Relaxed structures: AuCuAl2

Films of AuCuAl2 with (100) faces were cut to different thicknesses. Each has the bulk's composition, and bare surfaces. Indices refer to the conventional cell of the ordered crystal (P21/m). The in-plane lattice was held at the bulk's, and all atoms relaxed.

AuCuAl2 (P21/m), relaxed in PBEsol (GPAW):
{"group": "P2_1/m", "cell": {"a": 6.224, "b": 3.152, "c": 6.329, "beta": 94.13}, "sites": [["Al", "2e", 0.0914, 0.25, 0.6714], ["Al", "2e", 0.478, 0.25, 0.1941], ["Au", "2e", 0.1904, 0.75, 0.0252], ["Cu", "2e", 0.3235, 0.75, 0.4592]]}

The (100) surface of AuCuAl2 (P21/m), 6.2 Å film, relaxed in PBEsol (GPAW):
8
Lattice="3.1528 0 0 0 6.3278 0 0 0 18.0533" pbc="T T F"
Al 0.788 4.244 6.787
Au 2.365 6.302 7.019
Cu 2.365 2.744 7.981
Al 0.788 0.997 8.749
Al 2.365 4.875 9.304
Cu 0.788 3.128 10.073
Au 0.788 5.897 11.034
Al 2.365 1.628 11.266

The (100) surface of AuCuAl2 (P21/m), 12.4 Å film, relaxed in PBEsol (GPAW):
16
Lattice="3.1528 0 0 0 6.3278 0 0 0 24.2414" pbc="T T F"
Al 0.788 4.147 6.722
Au 2.365 6.215 7.015
Cu 2.365 2.661 8.008
Al 0.788 0.911 8.768
Al 2.365 4.763 9.242
Cu 0.788 2.996 10.133
Au 0.788 5.83 10.93
Al 2.365 1.643 11.589
Al 0.788 3.773 12.653
Au 2.365 5.914 13.312
Cu 2.365 2.421 14.108
Al 0.788 0.653 14.999
Al 2.365 4.505 15.474
Cu 0.788 2.755 16.234
Au 0.788 5.529 17.226
Al 2.365 1.269 17.519

The (100) surface of AuCuAl2 (P21/m), 18.6 Å film, relaxed in PBEsol (GPAW):
24
Lattice="3.1528 0 0 0 6.3278 0 0 0 30.4295" pbc="T T F"
Al 0.788 4.168 6.693
Au 2.365 6.24 6.989
Cu 2.365 2.664 7.968
Al 0.788 0.913 8.757
Al 2.365 4.768 9.199
Cu 0.788 3.001 10.112
Au 0.788 5.802 10.912
Al 2.365 1.628 11.556
Al 0.788 3.736 12.658
Au 2.365 5.916 13.289
Cu 2.365 2.301 14.121
Al 0.788 0.553 15.062
Al 2.365 4.407 15.368
Cu 0.788 2.66 16.309
Au 0.788 5.372 17.141
Al 2.365 1.225 17.772
Al 0.788 3.332 18.873
Au 2.365 5.486 19.517
Cu 2.365 1.959 20.317
Al 0.788 0.193 21.23
Al 2.365 4.048 21.673
Cu 0.788 2.296 22.461
Au 0.788 5.048 23.441
Al 2.365 0.792 23.736
